Relaxed structures: K2SnCl6

In K2SnCl6 at 1 GPa, every K atom was replaced by Rb, Cs or Tl. Each began in the structure of K2SnCl6, and the atoms and the lattice relaxed at 1 GPa within its symmetry.

Rb2SnCl6 (Fm-3m), at 1 GPa, relaxed in PBEsol:
{"group": "Fm-3m", "cell": {"a": 9.894}, "sites": [["Cl", "24e", 0, 0, 0.2464], ["Rb", "8c", 0.25, 0.25, 0.25], ["Sn", "4a", 0, 0, 0]]}

Cs2SnCl6 (Fm-3m), at 1 GPa, relaxed in PBEsol:
{"group": "Fm-3m", "cell": {"a": 10.114}, "sites": [["Cl", "24e", 0, 0, 0.2418], ["Cs", "8c", 0.25, 0.25, 0.25], ["Sn", "4a", 0, 0, 0]]}

Tl2SnCl6 (Fm-3m), at 1 GPa, relaxed in PBEsol:
{"group": "Fm-3m", "cell": {"a": 9.725}, "sites": [["Cl", "24e", 0, 0, 0.2501], ["Sn", "4a", 0, 0, 0], ["Tl", "8c", 0.25, 0.25, 0.25]]}
